Relaxed structures: PbF2

In PbF2, every Pb atom was replaced by Ca or Ba. Each began in the structure of PbF2, and the atoms and the lattice relaxed within its symmetry.

PbF2 (Fm-3m), relaxed in optB88-vdW (CP2K):
{"group": "Fm-3m", "cell": {"a": 6.023}, "sites": [["F", "8c", 0.25, 0.25, 0.25], ["Pb", "4a", 0, 0, 0]]}

CaF2 (Fm-3m), relaxed in optB88-vdW (CP2K):
{"group": "Fm-3m", "cell": {"a": 5.484}, "sites": [["Ca", "4a", 0, 0, 0], ["F", "8c", 0.25, 0.25, 0.25]]}

BaF2 (Fm-3m), relaxed in optB88-vdW (CP2K):
{"group": "Fm-3m", "cell": {"a": 6.264}, "sites": [["Ba", "4a", 0, 0, 0], ["F", "8c", 0.25, 0.25, 0.25]]}

BaF2 (Fm-3m), held on the lattice of PbF2, relaxed in optB88-vdW (CP2K):
{"group": "Fm-3m", "cell": {"a": 6.023}, "sites": [["Ba", "4a", 0, 0, 0], ["F", "8c", 0.25, 0.25, 0.25]]}
